Crystal record: BaSrCa2Se8 (P422)

BaSrCa2Se8 was built from BaCaTe4 (P4/nbm) by replacing 50% of the Ba by Sr in an ordered pattern, then replacing Te by Se.

We optimised the atoms and lattice with plane-wave HSE06 in VASP, keeping the symmetry. For comparison we relaxed it with r2SCAN (VASP) and the machine-learned potential SevenNet-l3i5.

Computing times, on virtual CPUs of a shared Intel Xeon server
Method | k-points | One run
HSE06 (VASP) | 3×3×2 | not given
r2SCAN (VASP) | 4×4×3 | not given
SCAN (GPAW) | 4×4×3 | 7.1 min on 2 CPUs
HLE17 (VASP) | 4×4×3 | not given
M08-SO (VASP) | 2×2×2 | not given
SevenNet-l3i5 | n/a | under 1 s on 1 CPU
One run is the wall time to compute the 12-atom cell from scratch, at fixed geometry with those k-points, plus any analysis of its bands, orbitals and charges, which differs between methods. Semilocal runs correct the energies, forces and stresses of HSE06 (VASP) for a coarse k-mesh, and a single run's time leaves them out.

The HSE06 k-mesh is coarse, which can put its gap about 0.05 eV off.

Property | Method and value
Band gap (eV) | HSE06 gives 1.50, r2SCAN gives 0.96
Formation energy (eV/atom) | HSE06 gives −1.465, r2SCAN gives −1.530, SevenNet-l3i5 gives −1.327
Volume per atom (Å³) | HSE06 gives 27.04, r2SCAN gives 27.16, SevenNet-l3i5 gives 27.41
Bulk modulus (GPa) | SevenNet-l3i5 gives 38
Harmonic-mean electron mass (m_e) | HSE06 gives 0.412, r2SCAN gives 0.460
Harmonic-mean hole mass (m_e) | HSE06 gives 0.42, r2SCAN gives 0.44

In HSE06 the gap is indirect; the valence edge is mainly Se p. M08-SO typically makes a semiconductor's gap 1.7 eV too wide. The hybrid M08-SO in the program VASP disagrees on the band gap, giving 3.69 eV. PBEsol in the program VASP disagrees on the band gap, giving 0.47 eV.

At 0 K, PBEsol in the program VASP finds no imaginary vibration at the zone centre.

The crystal is tetragonal (P422). Its primitive cell in extended XYZ format, in Å:
12
Lattice="6.3884 0 0 0 6.3884 0 0 0 7.9494" pbc="T T T"
Ca 0 0 3.975
Ca 3.194 3.194 3.975
Se 5.591 4.081 2.129
Se 4.081 5.591 5.821
Se 2.307 5.591 2.129
Se 0.798 4.081 5.821
Se 0.798 2.307 2.129
Se 2.307 0.798 5.821
Se 4.081 0.798 2.129
Se 5.591 2.307 5.821
Sr 0 0 0
Ba 3.194 3.194 0